Relaxed structures: Mg2Ni

In Mg2Ni, every Ni atom was replaced by Cu, Pd or Pt. Each began in the structure of Mg2Ni, and the atoms and the lattice relaxed within its symmetry.

Mg2Ni (P6222), relaxed in PBEsol (VASP):
{"group": "P6_222", "cell": {"a": 5.142, "c": 13.075}, "sites": [["Mg", "6f", 0, 0.5, 0.5508], ["Mg", "6i", 0.1643, 0.3286, 0], ["Ni", "3b", 0, 0, "1/6"], ["Ni", "3d", 0, 0.5, "1/6"]]}

Mg2Cu (P6222), relaxed in PBEsol (VASP):
{"group": "P6_222", "cell": {"a": 5.218, "c": 13.465}, "sites": [["Cu", "3b", 0, 0, "1/6"], ["Cu", "3d", 0, 0.5, "1/6"], ["Mg", "6f", 0, 0.5, 0.5539], ["Mg", "6i", 0.1665, 0.3331, 0]]}

Mg2Pd (P6222), held on the lattice of Mg2Ni, relaxed in PBEsol (VASP):
{"group": "P6_222", "cell": {"a": 5.142, "c": 13.075}, "sites": [["Mg", "6f", 0, 0.5, 0.5544], ["Mg", "6i", 0.167, 0.3341, 0], ["Pd", "3b", 0, 0, "1/6"], ["Pd", "3d", 0, 0.5, "1/6"]]}
